Triclinic MgZnSiGeN4 from first principles

MgZnSiGeN4 was built from MgZnGe2N4 (Pc; itself made from ZnGeN2 by substitution) by replacing 50% of the Ge by Si in an ordered pattern.

Method
The geometry is from PBEsol (our DFT code, 420 eV cutoff). Single-point runs followed with the hybrid HSE06@PBE (GPAW). Values from the machine-learned potential PET-MAD-S 1.6 follow a separate relaxation.

Computing times, on virtual CPUs of a shared Intel Xeon (Granite Rapids) server
Method | k-points | One run
PBEsol (our DFT code) | 5×4×4 | 2.6 min on 1 CPU
r2SCAN+D3(BJ) (our DFT code) | 5×4×4 | 2.1 min on 1 CPU
HSE06@PBE (GPAW) | 3×2×3 | not given
PET-MAD-S 1.6 | n/a | under 1 s on 1 CPU
One run is the wall time to compute the 16-atom cell from scratch, at fixed geometry with those k-points, plus any analysis of its bands, orbitals and charges, which differs between methods.

The HSE06@PBE k-mesh misses a band edge, which was reached by a step of 0.22 eV along the PBEsol bands.

Structure
The crystal is triclinic (P1). Its primitive cell in fractional coordinates:
a, b, c = 5.094, 6.428, 5.369 Å; α, β, γ = 90°, 90.14°, 90.16°
N 0.603 0.9042 0.405
N 0.0964 0.609 0.6142
N 0.0962 0.4007 0.0917
N 0.6036 0.1051 0.8835
N 0.6344 0.3483 0.4435
N 0.6555 0.6433 0.9435
N 0.1349 0.8508 0.061
N 0.1572 0.1396 0.5611
Mg 0.5062 0.37 0.0787
Mg 0.5076 0.6293 0.586
Zn 0.0011 0.8749 0.4195
Zn 0.0019 0.1233 0.9113
Si 0.9963 0.6259 0.9278
Si 0.5023 0.1239 0.5726
Ge 0.5012 0.8771 0.0738
Ge 0.9981 0.3745 0.4269

Properties
Method | Band gap (eV) | Formation energy (eV/atom) | Volume per atom (Å³) | Bulk modulus (GPa)
PBEsol | 2.97 | −0.785 | 10.99 | n/a
HSE06@PBE | 4.48 | n/a | n/a | n/a
PET-MAD-S 1.6 | n/a | −0.882 | 10.99 | 178

In PBEsol the gap is nearly direct; the valence edge is mainly N p; the conduction edge is mainly N s and Zn s.

Stability
At 0 K, PET-MAD-S 1.6 finds no imaginary vibration in a supercell of 64 atoms.